Relaxed structures: Na2MgZrSe4

One point defect at a time was put into Na2MgZrSe4: Se vacancy (next to 1 Mg, 3 Na and 2 Zr); Zr vacancy; Mg interstitial. The perfect cell has 32 atoms. Its lattice was held, and the atoms relaxed.

A neutral Se vacancy (next to 1 Mg, 3 Na and 2 Zr) in Na2MgZrSe4 (P2/m), 32-atom cell, relaxed in r2SCAN (VASP):
31
Lattice="-4.5552 0 -6.8584 6.8161 7.8634 0.0024 6.8161 -7.8634 0.0024" pbc="T T T"
Na 2.309 0.049 -6.799
Na 2.309 3.882 -6.799
Se 3.435 -1.962 -4.987
Se 3.361 1.966 -5.041
Se 3.435 5.894 -4.987
Se 6.689 -3.947 -4.937
Se -0.127 0.015 -4.94
Se 6.823 0.037 -4.929
Se 6.823 3.895 -4.929
Mg 1.19 -1.987 -3.475
Mg 8.007 -1.945 -3.472
Zr 4.51 0.148 -3.442
Mg 1.074 1.966 -3.41
Zr 4.51 3.784 -3.442
Zr 4.694 -3.547 -3.252
Mg 7.734 1.966 -3.308
Zr 4.694 7.479 -3.252
Se 2.359 -3.991 -2.062
Se 9.175 0.059 -2.06
Se 5.552 -5.898 -2.038
Se 2.261 0.004 -1.926
Se 2.261 3.928 -1.926
Se 5.734 -1.775 -1.789
Se 5.633 1.966 -1.789
Se 5.734 5.706 -1.789
Na 6.745 -3.846 -0.074
Na 6.745 7.778 -0.074
Na 3.38 -1.985 0
Na 10.196 -1.947 0.002
Na 3.42 1.966 -0.039
Na 10.237 1.966 -0.025

A neutral Se vacancy (next to 1 Mg, 3 Na and 2 Zr) in Na2MgZrSe4 (P2/m), 32-atom cell, relaxed in PBEsol (VASP):
31
Lattice="-4.5202 0 -6.8666 6.7671 7.7957 0.0002 6.7671 -7.7957 0.0002" pbc="T T T"
Na 2.3 0.054 -6.802
Na 2.3 3.844 -6.802
Se 3.417 -1.937 -4.987
Se 3.34 1.949 -5.041
Se 3.417 5.835 -4.987
Se 6.642 -3.913 -4.94
Se -0.125 0.015 -4.94
Se 6.77 0.031 -4.932
Se 6.77 3.867 -4.932
Mg 1.177 -1.956 -3.479
Mg 7.944 -1.942 -3.479
Zr 4.48 0.144 -3.449
Mg 1.072 1.949 -3.413
Zr 4.48 3.754 -3.449
Zr 4.663 -3.503 -3.255
Mg 7.68 1.949 -3.32
Zr 4.663 7.401 -3.255
Se 5.494 -5.847 -2.068
Se 2.344 -3.955 -2.075
Se 9.111 0.057 -2.075
Se 2.253 0.004 -1.932
Se 2.253 3.894 -1.932
Se 5.702 -1.734 -1.798
Se 5.582 1.949 -1.795
Se 5.702 5.632 -1.798
Na 6.693 -3.817 -0.083
Na 6.693 7.715 -0.083
Na 3.356 -1.972 -0.009
Na 10.123 -1.926 -0.008
Na 3.38 1.949 -0.023
Na 10.167 1.949 -0.025

A neutral Zr vacancy in Na2MgZrSe4 (P2/m), 32-atom cell, spin-polarized, relaxed in r2SCAN (VASP):
{"group": "C2/m", "cell": {"a": 13.632, "b": 15.727, "c": 8.233, "beta": 123.61}, "sites": [["Mg", "8j", 0.2466, 0.126, 0.4944], ["Na", "2a", 0, 0, 0], ["Na", "2b", 0, 0.5, 0], ["Na", "4g", 0, 0.2504, 0], ["Na", "8j", 0.2476, 0.1235, 0.9917], ["Se", "4i", 0.2361, 0.5, 0.7241], ["Se", "4i", 0.2436, 0, 0.7101], ["Se", "8j", 0.0081, 0.376, 0.278], ["Se", "8j", 0.0089, 0.1273, 0.2795], ["Se", "8j", 0.2376, 0.2522, 0.7213], ["Zr", "2d", 0, 0.5, 0.5], ["Zr", "4h", 0, 0.2432, 0.5]]}

A neutral Zr vacancy in Na2MgZrSe4 (P2/m), 32-atom cell, spin-polarized, relaxed in PBEsol (VASP) (doubtful):
{"group": "C2/m", "cell": {"a": 13.534, "b": 15.591, "c": 8.221, "beta": 123.36}, "sites": [["Mg", "8j", 0.247, 0.1246, 0.5005], ["Na", "2a", 0, 0, 0], ["Na", "2b", 0, 0.5, 0], ["Na", "4g", 0, 0.2498, 0], ["Na", "8j", 0.2466, 0.1225, 0.9866], ["Se", "4i", 0.235, 0.5, 0.7226], ["Se", "4i", 0.2471, 0, 0.7152], ["Se", "8j", 0.0071, 0.3762, 0.2792], ["Se", "8j", 0.01, 0.1283, 0.2824], ["Se", "8j", 0.2374, 0.2548, 0.7202], ["Zr", "2d", 0, 0.5, 0.5], ["Zr", "4h", 0, 0.2442, 0.5]]}

A neutral Mg interstitial in Na2MgZrSe4 (P2/m), 32-atom cell, spin-polarized, relaxed in r2SCAN (VASP):
33
Lattice="-4.5552 0 -6.8584 6.8161 7.8634 0.0024 6.8161 -7.8634 0.0024" pbc="T T T"
Na 5.73 1.941 -6.851
Na -1.086 1.99 -6.853
Na 5.65 -1.966 -6.811
Na 8.998 -0.029 -6.807
Na 2.182 3.961 -6.81
Mg 1.134 -1.966 -6.062
Se 3.424 -5.989 -5
Se 0.005 -0.009 -4.991
Se 3.424 2.057 -5
Se 6.821 3.941 -4.988
Se 3.32 5.898 -5.005
Se 6.737 -3.912 -4.864
Se 3.408 -1.966 -4.9
Se 6.737 -0.02 -4.864
Mg 7.974 1.922 -3.451
Mg 1.158 2.009 -3.453
Zr 4.524 -4.214 -3.408
Zr 4.524 0.282 -3.408
Zr 4.507 4.086 -3.42
Zr 4.507 7.709 -3.42
Mg 7.89 -1.966 -3.34
Mg 1.21 -1.966 -3.129
Se 5.693 -6.01 -1.894
Se 2.286 -4.04 -1.913
Se 9.147 -0.025 -1.927
Se 2.286 0.109 -1.913
Se 5.693 2.078 -1.894
Se 2.331 3.956 -1.929
Se 5.59 -1.966 -1.771
Se 5.704 5.898 -1.828
Na 7.068 -4.32 -0.163
Na 2.978 -1.966 -0.16
Na 7.068 0.388 -0.163

A neutral Mg interstitial in Na2MgZrSe4 (P2/m), 32-atom cell, spin-polarized, relaxed in PBEsol (VASP):
33
Lattice="-4.5202 0 -6.8666 6.7671 7.7957 0.0002 6.7671 -7.7957 0.0002" pbc="T T T"
Na 5.698 1.923 -6.853
Na -1.069 1.975 -6.853
Na 5.615 -1.949 -6.833
Na 8.935 -0.029 -6.819
Na 2.168 3.927 -6.82
Mg 1.123 -1.949 -6.078
Se 3.404 -5.935 -4.993
Se -0.005 -0.003 -4.976
Se 3.404 2.037 -4.993
Se 6.762 3.901 -4.976
Se 3.298 5.847 -4.99
Se 6.688 -3.87 -4.867
Se 3.398 -1.949 -4.902
Se 6.688 -0.028 -4.867
Mg 7.918 1.901 -3.465
Mg 1.151 1.997 -3.466
Zr 4.49 -4.138 -3.408
Zr 4.49 0.24 -3.408
Zr 4.477 4.024 -3.427
Zr 4.477 7.67 -3.427
Mg 7.838 -1.949 -3.348
Mg 1.195 -1.949 -3.153
Se 5.652 -5.959 -1.914
Se 2.272 -4.018 -1.92
Se 9.091 -0.026 -1.941
Se 2.272 0.12 -1.92
Se 5.652 2.061 -1.914
Se 2.324 3.924 -1.941
Se 5.54 -1.949 -1.788
Se 5.656 5.847 -1.849
Na 7.031 -4.297 -0.17
Na 2.931 -1.949 -0.161
Na 7.031 0.399 -0.17
